Relaxed structures: La2Sc2Bi2P

In La2Sc2Bi2P, one Bi atom in 10 was replaced by As or Sb. All runs used one cell of 35 atoms, in which the atoms and the lattice relaxed.

La2Sc2Bi2P (I4/mmm), relaxed in PBEsol:
{"group": "I4/mmm", "cell": {"a": 4.837, "c": 16.63}, "sites": [["Bi", "4e", 0, 0, 0.3709], ["La", "4e", 0, 0, 0.169], ["P", "2a", 0, 0, 0], ["Sc", "4c", 0, 0.5, 0]]}

La2Sc2Bi2P (I4/mmm), relaxed in HSE06:
{"group": "I4/mmm", "cell": {"a": 4.874, "c": 16.811}, "sites": [["Bi", "4e", 0, 0, 0.3704], ["La", "4e", 0, 0, 0.1695], ["P", "2a", 0, 0, 0], ["Sc", "4c", 0, 0.5, 0]]}

As substituting for Bi in La2Sc2Bi2P (I4/mmm), 1 in 10, relaxed in r2SCAN:
{"group": "I4", "cell": {"a": 10.907, "c": 16.781}, "sites": [["As", "2a", 0, 0, 0.0225], ["Bi", "2a", 0, 0, 0.7689], ["Bi", "8c", 0.0985, 0.6992, 0.5299], ["Bi", "8c", 0.1003, 0.6994, 0.2703], ["La", "2a", 0, 0, 0.2239], ["La", "2a", 0, 0, 0.5669], ["La", "8c", 0.0967, 0.7113, 0.069], ["La", "8c", 0.1008, 0.6994, 0.7309], ["P", "2a", 0, 0, 0.3953], ["P", "8c", 0.1003, 0.7002, 0.8996], ["Sc", "4b", 0, 0.5, 0.4024], ["Sc", "8c", 0.096, 0.1927, 0.9039], ["Sc", "8c", 0.1048, 0.1976, 0.4008]]}

As substituting for Bi in La2Sc2Bi2P (I4/mmm), 1 in 10, relaxed in PBEsol:
{"group": "I4", "cell": {"a": 10.78, "c": 16.55}, "sites": [["As", "2a", 0, 0, 0.0232], ["Bi", "2a", 0, 0, 0.7699], ["Bi", "8c", 0.0983, 0.6991, 0.5292], ["Bi", "8c", 0.1004, 0.6996, 0.2709], ["La", "2a", 0, 0, 0.2241], ["La", "2a", 0, 0, 0.5671], ["La", "8c", 0.097, 0.7108, 0.0689], ["La", "8c", 0.0999, 0.7, 0.7307], ["P", "2a", 0, 0, 0.3953], ["P", "8c", 0.1002, 0.7001, 0.8992], ["Sc", "4b", 0, 0.5, 0.4016], ["Sc", "8c", 0.0962, 0.1929, 0.9048], ["Sc", "8c", 0.1034, 0.1983, 0.4005]]}

As substituting for Bi in La2Sc2Bi2P (I4/mmm), 1 in 10, relaxed in HSE06:
{"group": "I4", "cell": {"a": 10.86, "c": 16.735}, "sites": [["As", "2a", 0, 0, 0.2227], ["Bi", "2a", 0, 0, 0.9696], ["Bi", "8c", 0.0987, 0.6993, 0.7297], ["Bi", "8c", 0.1004, 0.6998, 0.4704], ["La", "2a", 0, 0, 0.4236], ["La", "2a", 0, 0, 0.7679], ["La", "8c", 0.0974, 0.7089, 0.2695], ["La", "8c", 0.1003, 0.6998, 0.9303], ["P", "2a", 0, 0, 0.5957], ["P", "8c", 0.1001, 0.7002, 0.0995], ["Sc", "4b", 0, 0.5, 0.1017], ["Sc", "8c", 0.0962, 0.193, 0.1043], ["Sc", "8c", 0.1039, 0.1982, 0.6005]]}

Sb substituting for Bi in La2Sc2Bi2P (I4/mmm), 1 in 10, relaxed in r2SCAN:
{"group": "I4", "cell": {"a": 10.933, "c": 16.837}, "sites": [["Bi", "2a", 0, 0, 0.77], ["Bi", "8c", 0.0993, 0.6998, 0.5297], ["Bi", "8c", 0.1003, 0.6998, 0.2703], ["La", "2a", 0, 0, 0.2287], ["La", "2a", 0, 0, 0.5683], ["La", "8c", 0.0988, 0.7042, 0.0688], ["La", "8c", 0.1001, 0.6998, 0.731], ["P", "2a", 0, 0, 0.3986], ["P", "8c", 0.1001, 0.7, 0.8997], ["Sb", "2a", 0, 0, 0.0282], ["Sc", "4b", 0, 0.5, 0.4008], ["Sc", "8c", 0.0988, 0.1979, 0.9014], ["Sc", "8c", 0.1011, 0.1994, 0.4002]]}

Sb substituting for Bi in La2Sc2Bi2P (I4/mmm), 1 in 10, relaxed in PBEsol:
{"group": "I4", "cell": {"a": 10.805, "c": 16.608}, "sites": [["Bi", "2a", 0, 0, 0.7706], ["Bi", "8c", 0.0993, 0.6998, 0.5291], ["Bi", "8c", 0.1003, 0.6998, 0.2709], ["La", "2a", 0, 0, 0.2288], ["La", "2a", 0, 0, 0.5685], ["La", "8c", 0.099, 0.704, 0.0689], ["La", "8c", 0.0998, 0.7, 0.7308], ["P", "2a", 0, 0, 0.3987], ["P", "8c", 0.1001, 0.7, 0.8996], ["Sb", "2a", 0, 0, 0.0277], ["Sc", "4b", 0, 0.5, 0.4006], ["Sc", "8c", 0.0988, 0.1978, 0.9017], ["Sc", "8c", 0.1009, 0.1996, 0.4002]]}

Sb substituting for Bi in La2Sc2Bi2P (I4/mmm), 1 in 10, relaxed in HSE06:
{"group": "I4", "cell": {"a": 10.887, "c": 16.789}, "sites": [["Bi", "2a", 0, 0, 0.7702], ["Bi", "8c", 0.0994, 0.6999, 0.5295], ["Bi", "8c", 0.1004, 0.6999, 0.2704], ["La", "2a", 0, 0, 0.2281], ["La", "2a", 0, 0, 0.5691], ["La", "8c", 0.0988, 0.704, 0.0694], ["La", "8c", 0.1002, 0.6998, 0.7304], ["P", "2a", 0, 0, 0.3987], ["P", "8c", 0.1001, 0.7, 0.8997], ["Sb", "2a", 0, 0, 0.0282], ["Sc", "4b", 0, 0.5, 0.4007], ["Sc", "8c", 0.0989, 0.198, 0.9013], ["Sc", "8c", 0.1008, 0.1996, 0.4003]]}
